Relaxed structures: Rh4NiIn5

Films of Rh4NiIn5 were cut with (110) or (101) faces. Each has the bulk's composition, and bare surfaces. Indices refer to the conventional cell of the ordered crystal (P4/mmm). On the cubic axes of the simpler crystal in which Ni and Rh aren't told apart, (110) is of the type {110} and (101) is of the type {510}. The in-plane lattice was held at the bulk's, and all atoms relaxed.

Rh4NiIn5 (P4/mmm), relaxed in r2SCAN+rVV10:
{"group": "P4/mmm", "cell": {"a": 3.141, "c": 16.219}, "sites": [["In", "1d", 0.5, 0.5, 0.5], ["In", "2h", 0.5, 0.5, 0.0943], ["In", "2h", 0.5, 0.5, 0.2972], ["Ni", "1a", 0, 0, 0], ["Rh", "2g", 0, 0, 0.1967], ["Rh", "2g", 0, 0, 0.3991]]}

The (110) surface of Rh4NiIn5 (P4/mmm), 8.8 Å film, relaxed in r2SCAN:
40
Lattice="16.3343 0 0 0 4.4536 0 0 0 19.6368" pbc="T T F"
In 1.565 0 6.32
In 4.85 0 6.305
In 8.167 0 6.305
In 11.485 0 6.305
In 14.769 0 6.32
Rh 3.172 2.227 6.608
Rh 6.514 2.227 6.586
Rh 9.82 2.227 6.586
Rh 13.162 2.227 6.608
Ni 0 2.227 6.682
Ni 0 0 8.734
Rh 3.234 0 8.731
Rh 6.526 0 8.718
Rh 9.809 0 8.718
Rh 13.1 0 8.731
In 1.575 2.227 8.728
In 4.875 2.227 8.701
In 8.167 2.227 8.703
In 11.459 2.227 8.701
In 14.759 2.227 8.728
In 1.575 0 10.909
In 4.875 0 10.936
In 8.167 0 10.934
In 11.459 0 10.936
In 14.759 0 10.909
Ni 0 2.227 10.903
Rh 3.234 2.227 10.905
Rh 6.526 2.227 10.919
Rh 9.809 2.227 10.919
Rh 13.1 2.227 10.905
Ni 0 0 12.955
Rh 3.172 0 13.029
Rh 13.162 0 13.029
Rh 6.514 0 13.051
Rh 9.82 0 13.051
In 1.565 2.227 13.317
In 4.85 2.227 13.332
In 8.167 2.227 13.331
In 11.485 2.227 13.332
In 14.769 2.227 13.317

The (110) surface of Rh4NiIn5 (P4/mmm), 8.8 Å film, relaxed in PBEsol:
40
Lattice="16.3183 0 0 0 4.4246 0 0 0 19.6368" pbc="T T F"
In 4.855 0 6.318
In 8.159 0 6.311
In 11.463 0 6.318
In 1.571 0 6.357
In 14.748 0 6.357
Rh 3.186 2.212 6.637
Rh 6.516 2.212 6.607
Rh 9.803 2.212 6.607
Rh 13.133 2.212 6.637
Ni 0 2.212 6.714
Ni 0 0 8.735
Rh 3.247 0 8.735
Rh 6.526 0 8.715
Rh 9.793 0 8.715
Rh 13.071 0 8.735
In 1.579 2.212 8.742
In 4.882 2.212 8.713
In 8.159 2.212 8.714
In 11.436 2.212 8.713
In 14.74 2.212 8.742
In 1.579 0 10.894
In 4.882 0 10.924
In 8.159 0 10.922
In 11.436 0 10.924
In 14.74 0 10.894
Ni 0 2.212 10.902
Rh 3.247 2.212 10.902
Rh 6.526 2.212 10.922
Rh 9.793 2.212 10.922
Rh 13.071 2.212 10.902
Ni 0 0 12.922
Rh 3.186 0 13
Rh 6.516 0 13.03
Rh 9.803 0 13.03
Rh 13.133 0 13
In 1.571 2.212 13.28
In 4.855 2.212 13.319
In 8.159 2.212 13.326
In 11.463 2.212 13.319
In 14.748 2.212 13.28

The (110) surface of Rh4NiIn5 (P4/mmm), 8.8 Å film, relaxed in r2SCAN+rVV10:
40
Lattice="16.2382 0 0 0 4.4398 0 0 0 19.6368" pbc="T T F"
In 1.557 0 6.321
In 4.822 0 6.308
In 8.119 0 6.308
In 11.416 0 6.308
In 14.682 0 6.321
Rh 3.153 2.22 6.615
Rh 6.475 2.22 6.595
Rh 9.763 2.22 6.595
Rh 13.086 2.22 6.615
Ni 0 2.22 6.682
Ni 0 0 8.724
Rh 3.208 0 8.731
Rh 6.484 0 8.718
Rh 9.754 0 8.718
Rh 13.03 0 8.731
In 1.561 2.22 8.732
In 4.844 2.22 8.707
In 8.119 2.22 8.709
In 11.394 2.22 8.707
In 14.677 2.22 8.732
In 1.561 0 10.905
In 4.844 0 10.93
In 8.119 0 10.928
In 11.394 0 10.93
In 14.677 0 10.905
Ni 0 2.22 10.912
Rh 3.208 2.22 10.906
Rh 6.484 2.22 10.919
Rh 9.754 2.22 10.919
Rh 13.03 2.22 10.906
Ni 0 0 12.955
Rh 3.153 0 13.022
Rh 6.475 0 13.041
Rh 9.763 0 13.041
Rh 13.086 0 13.022
In 1.557 2.22 13.316
In 4.822 2.22 13.329
In 8.119 2.22 13.329
In 11.416 2.22 13.329
In 14.682 2.22 13.316

The (101) surface of Rh4NiIn5 (P4/mmm), 9.2 Å film, relaxed in r2SCAN:
30
Lattice="16.6351 0 0 0 3.1492 0 0 0 21.6387" pbc="T T F"
Rh 9.276 0 6.5
In 1.066 1.575 6.869
Rh 12.759 0 7.097
In 4.319 1.575 7.222
In 7.45 1.575 7.495
In 10.808 1.575 7.96
Ni 16.303 0 8.328
Rh 2.602 0 8.637
In 14.254 1.575 8.615
Rh 5.731 0 9.005
Rh 8.871 0 9.381
Rh 12.135 0 9.842
In 0.789 1.575 10.048
In 3.975 1.575 10.496
Ni 15.455 0 10.819
In 7.137 1.575 10.819
In 10.3 1.575 11.143
In 13.486 1.575 11.591
Rh 2.14 0 11.797
Rh 5.403 0 12.258
Rh 8.543 0 12.633
Rh 11.672 0 13.002
In 0.02 1.575 13.023
Ni 14.607 0 13.311
In 3.466 1.575 13.679
In 6.825 1.575 14.143
In 9.955 1.575 14.417
Rh 1.515 0 14.542
In 13.208 1.575 14.77
Rh 4.998 0 15.138

The (101) surface of Rh4NiIn5 (P4/mmm), 9.2 Å film, relaxed in PBEsol:
30
Lattice="16.6156 0 0 0 3.1287 0 0 0 21.6387" pbc="T T F"
Rh 9.208 0 6.501
In 1.105 1.564 6.917
Rh 12.721 0 7.086
In 4.288 1.564 7.25
In 7.383 1.564 7.499
In 10.763 1.564 7.93
Ni 16.317 0 8.376
In 14.256 1.564 8.571
Rh 2.607 0 8.718
Rh 5.698 0 9.04
Rh 8.832 0 9.355
Rh 12.116 0 9.787
In 0.797 1.564 10.106
In 3.974 1.564 10.551
Ni 15.437 0 10.819
In 7.129 1.564 10.819
In 10.284 1.564 11.088
In 13.46 1.564 11.532
Rh 2.141 0 11.851
Rh 5.426 0 12.284
Rh 8.559 0 12.599
Rh 11.65 0 12.921
In 0.002 1.564 13.068
Ni 14.556 0 13.263
In 3.494 1.564 13.709
In 6.875 1.564 14.139
In 9.969 1.564 14.389
Rh 1.537 0 14.552
In 13.152 1.564 14.722
Rh 5.05 0 15.138

The (101) surface of Rh4NiIn5 (P4/mmm), 9.2 Å film, relaxed in r2SCAN+rVV10:
30
Lattice="16.5389 0 0 0 3.1394 0 0 0 21.6387" pbc="T T F"
Rh 9.27 0 6.526
In 1.08 1.57 6.821
Rh 12.732 0 7.128
In 4.314 1.57 7.194
In 7.432 1.57 7.505
In 10.781 1.57 7.999
Ni 16.208 0 8.278
Rh 2.594 0 8.614
In 14.185 1.57 8.683
Rh 5.707 0 9
Rh 8.836 0 9.397
Rh 12.084 0 9.879
In 0.776 1.57 9.997
In 3.949 1.57 10.47
Ni 15.365 0 10.819
In 7.096 1.57 10.819
In 10.243 1.57 11.168
In 13.415 1.57 11.642
Rh 2.108 0 11.759
Rh 5.355 0 12.242
Rh 8.484 0 12.638
Rh 11.598 0 13.025
In 0.007 1.57 12.955
Ni 14.522 0 13.361
In 3.411 1.57 13.64
In 6.76 1.57 14.134
In 9.878 1.57 14.444
Rh 1.46 0 14.511
In 13.112 1.57 14.818
Rh 4.922 0 15.113
